Relaxed structures: La8PtAu2

The outermost plane of La on both faces of a (110) film of La8PtAu2 was replaced by Y, Ce or Lu. The film has 22 atoms in its cell. They relaxed, at the in-plane lattice that an earlier step gave it.

A (110) film of La8PtAu2, about 10 Å thick (on the ordered crystal's own axes), relaxed in PBEsol:
22
Lattice="6.8884 -0.0004 0 -3.1586 9.259 0 0 0 22.7995" pbc="T T F"
La 0.954 0.201 6.694
La 2.615 6.269 7.299
Au -0.437 7.134 7.61
La -0.978 4.232 7.95
La 2.574 3.052 8.422
Pt 0.115 1.529 8.972
La 1.174 9.214 9.069
La -2.282 7.853 9.881
La 1.111 5.624 10.367
Au 4.045 5.009 10.502
La 5.266 2.441 11.222
La 1.622 1.941 11.578
Au -0.316 8.633 12.297
La 2.619 8.018 12.433
La -0.877 5.789 12.919
La 2.555 4.428 13.731
Pt -0.116 2.854 13.828
La 4.314 1.33 14.377
La 0.977 0.151 14.85
Au 4.167 6.508 15.19
La 1.115 7.373 15.501
La -0.954 4.182 16.105

A (110) film of La8PtAu2, about 10 Å thick (on the ordered crystal's own axes), with Y for the outermost La, relaxed in PBEsol:
22
Lattice="6.8884 -0.0004 0 -3.1586 9.259 0 0 0 22.4064" pbc="T T F"
Y 0.915 0.136 6.652
La 2.634 6.268 7.101
Au -0.445 7.165 7.404
La -0.941 4.241 7.727
La 2.592 3.029 8.169
Pt 0.134 1.591 8.807
La 1.23 9.205 8.827
La -2.257 7.862 9.699
La 1.11 5.603 10.166
Au 4.037 5.004 10.26
La 5.234 2.442 11.022
La 1.654 1.941 11.385
Au -0.308 8.638 12.146
La 2.62 8.039 12.24
La -0.902 5.78 12.707
Pt -0.134 2.792 13.599
La 2.499 4.437 13.579
La 4.296 1.354 14.237
La 0.94 0.142 14.68
Au 4.175 6.476 15.003
La 1.095 7.374 15.305
Y -0.915 4.247 15.754

A (110) film of La8PtAu2, about 10 Å thick (on the ordered crystal's own axes), with Lu for the outermost La, relaxed in PBEsol:
22
Lattice="6.8884 -0.0004 0 -3.1586 9.259 0 0 0 22.4064" pbc="T T F"
Lu 0.909 0.121 6.717
La 2.632 6.278 7.077
Au -0.474 7.182 7.39
La -0.937 4.25 7.732
La 2.595 3.025 8.155
Pt 0.136 1.591 8.806
La 1.227 9.202 8.835
La -2.27 7.856 9.708
La 1.134 5.618 10.146
Au 4.045 4.99 10.258
La 5.235 2.423 11.022
La 1.654 1.96 11.385
Au -0.316 8.652 12.148
La 2.595 8.024 12.26
La -0.889 5.786 12.698
Pt -0.137 2.792 13.6
La 2.502 4.439 13.572
La 4.293 1.358 14.251
La 0.937 0.133 14.675
Au 4.203 6.46 15.017
La 1.098 7.364 15.33
Lu -0.909 4.262 15.689
